Computed properties of MgLaZn2In (C2)

This crystal was built from MgLaZn2In (I-4m2) by rearranging the Mg and In atoms into a pattern of space group C2.

VASP relaxed the cell in PBEsol, with PBE PAW potentials (Mg, Zn, In_d, La), a 450 eV cutoff, Gaussian smearing of 0.1 eV. A copy was also relaxed with the machine-learned potential MACE-MPA-0.

Computing times, on virtual CPUs of a shared Intel Xeon server
Method | k-points | One run
PBEsol (VASP) | 6×6×6 | 5 min on 16 CPUs
r2SCAN (VASP) | 6×6×6 | 58 min on 16 CPUs
TASK (VASP) | 6×6×6 | 19 min on 16 CPUs
MACE-MPA-0 | n/a | under 1 s on 1 CPU
One run is the wall time to compute the 15-atom cell from scratch, at fixed geometry with those k-points, plus any analysis of its bands, orbitals and charges, which differs between methods.

The density of states is a broadened average over interpolated bands, and can be 20% or more from the value at the Fermi level itself. The k-mesh alone can make changes of about 3% in the density of states, so its trend here is hardly resolved.

The crystal is monoclinic (C2). Its primitive cell in extended XYZ format, in Å:
15
Lattice="-4.4092 -4.4092 0.0119 -2.2125 -2.2125 5.6702 -8.8049 4.3957 0.0059" pbc="T T T"
Mg -11.021 -0.01 2.847
Mg -6.612 -4.419 2.847
Mg -8.816 2.194 2.841
In -6.639 0.018 2.841
In -4.38 -2.242 2.841
In -8.813 -2.218 2.847
Zn -13.232 -0.037 4.485
Zn -8.812 -4.435 4.473
Zn -8.843 -0.011 4.473
Zn -6.611 2.222 1.209
Zn -10.994 2.201 1.209
Zn -6.596 -2.219 1.221
La -4.421 -4.397 0.012
La -4.421 0.012 0.006
La -8.779 -0.039 0.012

Property | Method and value
Formation energy (eV/atom) | PBEsol gives −0.346, MACE-MPA-0 gives −0.355
Volume per atom (Å³) | PBEsol gives 21.98, MACE-MPA-0 gives 22.99
Bulk modulus (GPa) | MACE-MPA-0 gives 58
Density of states within 0.4 eV of E_F (states/eV per atom) | PBEsol gives 0.57

It has no band gap in PBEsol, and the states at the Fermi level are mainly La d and Zn p. TASK in the program VASP disagrees on the density of states within 0.4 eV of E_F, giving 0.42 states/eV per atom. PBEsol in the program GPAW has no result, as it didn't converge within the allowed steps.

At 0 K, MACE-MPA-0 finds no imaginary vibration in a supercell of 60 atoms. In PBEsol another ordering, of space group F222, lies 21 meV/atom lower.